Relaxed structures: In2GaTe2Se

In In2GaTe2Se, one Ga atom in 4 was replaced by Si, Zn or Ge. All runs used one cell of 24 atoms, in which the atoms and the lattice relaxed.

In2GaTe2Se (P3m1), relaxed in r2SCAN (VASP):
{"group": "P3m1", "cell": {"a": 4.266, "c": 10.372}, "sites": [["Ga", "1b", "1/3", "2/3", 0.6809], ["In", "1a", 0, 0, 0.3392], ["In", "1c", "2/3", "1/3", 0.979], ["Se", "1a", 0, 0, 0.8343], ["Te", "1b", "1/3", "2/3", 0.161], ["Te", "1c", "2/3", "1/3", 0.5055]]}

Si substituting for Ga in In2GaTe2Se (P3m1), 1 in 4, relaxed in r2SCAN (VASP):
{"group": "P3m1", "cell": {"a": 8.608, "c": 10.258}, "sites": [["Ga", "3d", 0.0079, 0.504, 0.3202], ["In", "1b", "1/3", "2/3", 0.6591], ["In", "1c", "2/3", "1/3", 0.0355], ["In", "3d", 0.1668, 0.3335, 0.0156], ["In", "3d", 0.3354, 0.1677, 0.6577], ["Se", "1b", "1/3", "2/3", 0.1596], ["Se", "3d", 0.2904, 0.1452, 0.1779], ["Si", "1a", 0, 0, 0.2997], ["Te", "1a", 0, 0, 0.8357], ["Te", "1c", "2/3", "1/3", 0.4909], ["Te", "3d", 0.1671, 0.3342, 0.4949], ["Te", "3d", 0.5003, 0.0005, 0.8402]]}

Si substituting for Ga in In2GaTe2Se (P3m1), 1 in 4, relaxed in PBEsol (GPAW):
{"group": "P3m1", "cell": {"a": 8.438, "c": 10.078}, "sites": [["Ga", "3d", 0.0027, 0.5014, 0.3178], ["In", "1b", "1/3", "2/3", 0.6586], ["In", "1c", "2/3", "1/3", 0.0336], ["In", "3d", 0.1666, 0.3331, 0.02], ["In", "3d", 0.3355, 0.1677, 0.6586], ["Se", "1b", "1/3", "2/3", 0.1689], ["Se", "3d", 0.3084, 0.1542, 0.1813], ["Si", "1a", 0, 0, 0.3169], ["Te", "1a", 0, 0, 0.837], ["Te", "1c", "2/3", "1/3", 0.4844], ["Te", "3d", 0.1632, 0.3265, 0.4834], ["Te", "3d", 0.5006, 0.0012, 0.8391]]}

Zn substituting for Ga in In2GaTe2Se (P3m1), 1 in 4, relaxed in r2SCAN (VASP):
{"group": "P3m1", "cell": {"a": 8.485, "c": 10.365}, "sites": [["Ga", "3d", 0.0032, 0.5016, 0.324], ["In", "1b", "1/3", "2/3", 0.6566], ["In", "1c", "2/3", "1/3", 0.0206], ["In", "3d", 0.1661, 0.3322, 0.0218], ["In", "3d", 0.3345, 0.1673, 0.6615], ["Se", "1b", "1/3", "2/3", 0.1662], ["Se", "3d", 0.3136, 0.1568, 0.1737], ["Te", "1a", 0, 0, 0.8391], ["Te", "1c", "2/3", "1/3", 0.4898], ["Te", "3d", 0.0033, 0.5017, 0.8384], ["Te", "3d", 0.1621, 0.3242, 0.4859], ["Zn", "1a", 0, 0, 0.3116]]}

Zn substituting for Ga in In2GaTe2Se (P3m1), 1 in 4, relaxed in PBEsol (GPAW):
{"group": "P3m1", "cell": {"a": 8.338, "c": 10.252}, "sites": [["Ga", "3d", 0.0014, 0.5007, 0.3219], ["In", "1b", "1/3", "2/3", 0.6547], ["In", "1c", "2/3", "1/3", 0.0214], ["In", "3d", 0.1665, 0.3329, 0.0223], ["In", "3d", 0.3339, 0.1669, 0.6614], ["Se", "1b", "1/3", "2/3", 0.1741], ["Se", "3d", 0.3225, 0.1612, 0.1785], ["Te", "1a", 0, 0, 0.8389], ["Te", "1c", "2/3", "1/3", 0.4857], ["Te", "3d", 0.0024, 0.5012, 0.8373], ["Te", "3d", 0.1624, 0.3248, 0.4813], ["Zn", "1a", 0, 0, 0.3172]]}

Ge substituting for Ga in In2GaTe2Se (P3m1), 1 in 4, relaxed in r2SCAN (VASP):
{"group": "P3m1", "cell": {"a": 8.512, "c": 10.421}, "sites": [["Ga", "3d", 0.5005, 0.0011, 0.3191], ["Ge", "1a", 0, 0, 0.3343], ["In", "1b", "1/3", "2/3", 0.6657], ["In", "1c", "2/3", "1/3", 0.0197], ["In", "3d", 0.1664, 0.3328, 0.0221], ["In", "3d", 0.3353, 0.1676, 0.6619], ["Se", "1b", "1/3", "2/3", 0.1652], ["Se", "3d", 0.3362, 0.1681, 0.1645], ["Te", "1a", 0, 0, 0.8392], ["Te", "1c", "2/3", "1/3", 0.4907], ["Te", "3d", 0.1632, 0.3264, 0.4867], ["Te", "3d", 0.5007, 0.0013, 0.8407]]}
